Tetragonal NiRuSi4 from first principles

NiRuSi4 was modelled from CoSi2 (Fm-3m) by replacing Co by Ni, then making a 2 + 2 superlattice of Ni and Ru (001) planes.

We optimised the atoms and lattice with plane-wave PBEsol in VASP, keeping the symmetry. For comparison we relaxed it with the machine-learned potential PET-OMat-S.

Computing times, on virtual CPUs of a shared server
Method | k-points | One run
PBEsol (VASP) | 9×9×3 | 2.7 min on 1 CPU
PET-OMat-S | n/a | under 1 s on 1 CPU
One run is the wall time to compute the 12-atom cell from scratch, at fixed geometry with those k-points, plus any analysis of its bands, orbitals and charges, which differs between methods.

A machine-learned potential finds that this structure, once disturbed, distorts and gains at least 26 meV per atom. The density of states is a broadened average over interpolated bands, and can be 20% or more from the value at the Fermi level itself. The properties listed below are for a state with no moment on Ni.

The crystal is tetragonal (P4/nmm). Its primitive cell in JSON:
{"lattice_angstrom": [[0.0, -3.8181, 0.0], [-3.8181, 0.0, 0.0], [0.0, 0.0, -11.4209]], "species": ["Si", "Si", "Si", "Si", "Si", "Si", "Si", "Si", "Ru", "Ru", "Ni", "Ni"], "fractional": [[0.0, 0.5, 0.875], [0.0, 0.5, 0.375], [0.5, 0.0, 0.14], [0.5, 0.0, 0.61], [0.5, 0.0, 0.875], [0.5, 0.0, 0.375], [0.0, 0.5, 0.14], [0.0, 0.5, 0.61], [0.0, 0.0, 0.0112], [0.5, 0.5, 0.7388], [0.0, 0.0, 0.488], [0.5, 0.5, 0.262]]}

Property | Method and value
Formation energy (eV/atom) | PBEsol gives −0.416, PET-OMat-S gives −0.342
Volume per atom (Å³) | PBEsol gives 13.87, PET-OMat-S gives 14.29
Bulk modulus (GPa) | PET-OMat-S gives 161
Density of states within 0.4 eV of E_F (states/eV per atom) | PBEsol gives 0.36

It has no band gap in PBEsol, and the states at the Fermi level are mainly Ru d and Si p.

At 0 K, PET-OMat-S finds it unstable, with imaginary vibration in a supercell of 48 atoms (down to 134i cm⁻¹).